Relaxed structures: GeSi5C5Sn

Biaxial strain was applied to GeSi5C5Sn in the (001) plane. Positive strain is tensile. Indices refer to the conventional cell of the ordered crystal (Pm). The atoms and the rest of the lattice relaxed, so that the only stress is the imposed one.

GeSi5C5Sn (Pm), relaxed in PBEsol (VASP):
{"group": "Pm", "cell": {"a": 5.747, "b": 3.141, "c": 8.252, "beta": 91.22}, "sites": [["C", "1a", 0.0264, 0, 0.9917], ["C", "1a", 0.3232, 0, 0.6427], ["C", "1a", 0.6616, 0, 0.3806], ["C", "1b", 0.1532, 0.5, 0.332], ["C", "1b", 0.8494, 0.5, 0.67], ["Ge", "1b", 0.4655, 0.5, 0.9647], ["Si", "1a", 0.0104, 0, 0.7527], ["Si", "1a", 0.3207, 0, 0.4124], ["Si", "1b", 0.1337, 0.5, 0.0954], ["Si", "1b", 0.5062, 0.5, 0.6934], ["Si", "1b", 0.839, 0.5, 0.4394], ["Sn", "1a", 0.7106, 0, 0.1249]]}

GeSi5C5Sn (Pm), -2% biaxial strain in the (001) plane, relaxed in PBEsol (VASP):
{"group": "Pm", "cell": {"a": 5.632, "b": 3.079, "c": 8.357, "beta": 91.77}, "sites": [["C", "1a", 0.0244, 0, 0.9908], ["C", "1a", 0.3246, 0, 0.6411], ["C", "1a", 0.6605, 0, 0.3816], ["C", "1b", 0.1532, 0.5, 0.3315], ["C", "1b", 0.8517, 0.5, 0.6686], ["Ge", "1b", 0.4617, 0.5, 0.9594], ["Si", "1a", 0.0141, 0, 0.7533], ["Si", "1a", 0.3212, 0, 0.4137], ["Si", "1b", 0.131, 0.5, 0.0972], ["Si", "1b", 0.5103, 0.5, 0.6925], ["Si", "1b", 0.8412, 0.5, 0.4405], ["Sn", "1a", 0.706, 0, 0.1296]]}

GeSi5C5Sn (Pm), -1% biaxial strain in the (001) plane, relaxed in PBEsol (VASP):
{"group": "Pm", "cell": {"a": 5.69, "b": 3.11, "c": 8.302, "beta": 91.5}, "sites": [["C", "1a", 0.0252, 0, 0.9914], ["C", "1a", 0.3239, 0, 0.642], ["C", "1a", 0.661, 0, 0.3811], ["C", "1b", 0.1532, 0.5, 0.3316], ["C", "1b", 0.8504, 0.5, 0.6693], ["Ge", "1b", 0.4639, 0.5, 0.9622], ["Si", "1a", 0.012, 0, 0.7532], ["Si", "1a", 0.321, 0, 0.413], ["Si", "1b", 0.1327, 0.5, 0.096], ["Si", "1b", 0.5081, 0.5, 0.6931], ["Si", "1b", 0.8401, 0.5, 0.4399], ["Sn", "1a", 0.7085, 0, 0.1272]]}

GeSi5C5Sn (Pm), +1% biaxial strain in the (001) plane, relaxed in PBEsol (VASP):
{"group": "Pm", "cell": {"a": 5.805, "b": 3.173, "c": 8.213, "beta": 91.14}, "sites": [["C", "1a", 0.0275, 0, 0.9921], ["C", "1a", 0.3232, 0, 0.6431], ["C", "1a", 0.6622, 0, 0.3801], ["C", "1b", 0.1531, 0.5, 0.3324], ["C", "1b", 0.8493, 0.5, 0.6707], ["Ge", "1b", 0.4656, 0.5, 0.9666], ["Si", "1a", 0.0099, 0, 0.7522], ["Si", "1a", 0.3207, 0, 0.4119], ["Si", "1b", 0.1337, 0.5, 0.0953], ["Si", "1b", 0.5051, 0.5, 0.6936], ["Si", "1b", 0.8381, 0.5, 0.439], ["Sn", "1a", 0.7117, 0, 0.1228]]}

GeSi5C5Sn (Pm), +2% biaxial strain in the (001) plane, relaxed in PBEsol (VASP):
{"group": "Pm", "cell": {"a": 5.862, "b": 3.204, "c": 8.176, "beta": 91.09}, "sites": [["C", "1a", 0.0283, 0, 0.9926], ["C", "1a", 0.3233, 0, 0.6435], ["C", "1a", 0.6628, 0, 0.3797], ["C", "1b", 0.153, 0.5, 0.3327], ["C", "1b", 0.8493, 0.5, 0.6713], ["Ge", "1b", 0.4656, 0.5, 0.9685], ["Si", "1a", 0.0096, 0, 0.7518], ["Si", "1a", 0.3207, 0, 0.4114], ["Si", "1b", 0.1336, 0.5, 0.0952], ["Si", "1b", 0.5041, 0.5, 0.6939], ["Si", "1b", 0.8371, 0.5, 0.4387], ["Sn", "1a", 0.7125, 0, 0.1207]]}

GeSi5C5Sn (Pm), +2% biaxial strain in the (001) plane, other dimensions held, relaxed in PBEsol (VASP):
{"group": "Pm", "cell": {"a": 5.862, "b": 3.204, "c": 8.252, "beta": 91.25}, "sites": [["C", "1a", 0.0274, 0, 0.9926], ["C", "1a", 0.3241, 0, 0.643], ["C", "1a", 0.6629, 0, 0.3794], ["C", "1b", 0.1535, 0.5, 0.3325], ["C", "1b", 0.8492, 0.5, 0.6705], ["Ge", "1b", 0.4652, 0.5, 0.968], ["Si", "1a", 0.0096, 0, 0.752], ["Si", "1a", 0.321, 0, 0.4119], ["Si", "1b", 0.1334, 0.5, 0.0951], ["Si", "1b", 0.5044, 0.5, 0.6947], ["Si", "1b", 0.8371, 0.5, 0.4388], ["Sn", "1a", 0.7121, 0, 0.1216]]}
